Computed properties of MnAu5Ni6 (Pmm2)

This crystal was derived from CoPd5Ni6 (Pmm2; itself made from Ni by substitution) by replacing Co by Mn, then replacing Pd by Au.

We optimised the atoms and lattice with plane-wave PBEsol in VASP, keeping the symmetry. We then ran r2SCAN (VASP) on the result. For comparison we relaxed it with the machine-learned potential MACE-MPA-0.

Computing times, on virtual CPUs of a shared Intel Xeon server
Method | k-points | One run
PBEsol (VASP) | 12×7×2 | 2.9 min on 16 CPUs
r2SCAN (VASP) | 12×7×2 | 8.6 min on 16 CPUs
MACE-MPA-0 | n/a | under 1 s on 1 CPU
One run is the wall time to compute the 12-atom cell from scratch, at fixed geometry with those k-points, plus any analysis of its bands, orbitals and charges, which differs between methods.

The formation energy's elemental references include antiferromagnetic fcc Mn. The density of states is a broadened average over interpolated bands, and can be 20% or more from the value at the Fermi level itself. The spins were started parallel, and another order may lie lower.

Method | Formation energy (eV/atom) | Spin moment per atom (μB) | Volume per atom (Å³) | Density of states within 0.4 eV of E_F (states/eV per atom)
PBEsol | 0.122 | 0.49 | 13.52 | 1.27
MACE-MPA-0 | 0.119 | n/a | 14.33 | n/a
r2SCAN | n/a | 0.59 | n/a | 0.94

It has no band gap in PBEsol, and the states at the Fermi level are mainly Ni d. In Quantum ESPRESSO, PBEsol converged to another spin state.

At 0 K, MACE-MPA-0 finds almost no stiffness against one strain. In PBEsol it is unstable against its elements.

Orthorhombic, Pmm2 (No. 25), with a = 2.737 Å, b = 4.331 Å, c = 13.694 Å
Mn 1a (0, 0, 0.6034)
Ni 1b (0, 1/2, 0.7103), 1c (1/2, 0, 0.7510), 1d (1/2, 1/2, 0.5696), 1c (1/2, 0, 0.4526), 1a (0, 0, 0.2939), 1b (0, 1/2, 0.0531)
Au 1d (1/2, 1/2, 0.8687), 1a (0, 0, 0.9377), 1b (0, 1/2, 0.4114), 1d (1/2, 1/2, 0.2325), 1c (1/2, 0, 0.1159)